Crystal record: MoNiAl (P-6m2)

This crystal was modelled from MoNiCu (P-6m2) by replacing Cu by Al.

Our DFT code relaxed the cell in PBEsol, with our DFT code's soft PAW datasets, plane waves to 420 eV, Gaussian smearing of 0.1 eV. A copy was also relaxed with the hybrid HSE06 (our DFT code), the machine-learned potential SevenNet-0 and r2SCAN (GPAW).

Computing times, on virtual CPUs of a shared AMD EPYC server
Method | k-points | One run
PBEsol (our DFT code) | 10×10×14 | 29 s on 1 CPU
r2SCAN (GPAW) | 10×10×14 | not given
SCAN+rVV10 (VASP) | 10×10×14 | not given
HSE06 (our DFT code) | 8×8×11 | 43 s on 4 CPUs
RPA@r2SCAN (VASP) | n/a | not given
SevenNet-0 | n/a | under 1 s on 1 CPU
PBEsol+DMFT (w2dynamics) | 24×18×18 | not given
One run is the wall time to compute the 3-atom cell from scratch, at fixed geometry with those k-points, plus any analysis of its bands, orbitals and charges, which differs between methods. The RPA's time for a cell covers about twenty starts of its program, on the primitive cell and several k-meshes, which count as one run. DMFT's k-points and times are for primitive cells, which can have fewer atoms, and one run covers its bands and all the iterations of its loop.

HSE06 tends to make a metal's bands too wide and its moments too large, so a GGA is often nearer to measurement. The density of states is a broadened average over interpolated bands, and can be 20% or more from the value at the Fermi level itself. The spins were started parallel, and another order may lie lower.

The crystal is hexagonal (P-6m2). Its primitive cell in fractional coordinates:
a, b, c = 4.145, 4.145, 2.686 Å; α, β, γ = 90°, 90°, 120°
Ni 0.3333 0.6667 0.5
Al 0.6667 0.3333 0.5
Mo 0 0 0

At 0 K, PBEsol finds no imaginary vibration at the zone centre. The RPA's numerical error is about 5 meV per atom in a crystal with a clear gap and 15 in one without, or at times three times that, so it doesn't resolve smaller differences. Its formation energies count from magnetic elements whose own energies can be 0.1 to 0.2 eV per atom off. In RPA@r2SCAN (VASP), at the PBEsol geometry and so with some strain energy, this crystal's formation energy from the elements is −0.070 eV/atom.

Property | Method and value
Formation energy (eV/atom) | PBEsol gives −0.107, SevenNet-0 gives −0.247
Spin moment per atom (μB) | PBEsol gives 0.08, HSE06 gives 0.51, r2SCAN gives 0.31
Volume per atom (Å³) | PBEsol gives 13.32, SevenNet-0 gives 13.79
Bulk modulus (GPa) | PBEsol gives 196, SevenNet-0 gives 214
Density of states at E_F (states/eV per atom) | PBEsol gives 1.37, HSE06 gives 0.63, r2SCAN gives 0.92
Shear modulus (GPa) | PBEsol gives 58, SevenNet-0 gives 66
Debye temperature from elasticity (K) | PBEsol gives 391, SevenNet-0 gives 422

It has no band gap in PBEsol, and the states at the Fermi level are mainly Mo d and Ni d. It has none in HSE06 either. With 13×13×19 k-points in place of 10×10×14, PBEsol gives a spin moment per atom of 0.05 μB. The force field EAM disagrees on the shear modulus, giving 26 GPa. Dynamical mean-field theory (PBEsol+DMFT in w2dynamics; U = 3.2 eV and J = 0.53 eV on Mo d; U = 8.5 eV and J = 0.93 eV on Ni d) describes the paramagnet at 600 K. Such results depend on U and J. The paramagnet is a Fermi liquid. It has a mass enhancement of 1.3 and no large unscreened d moment.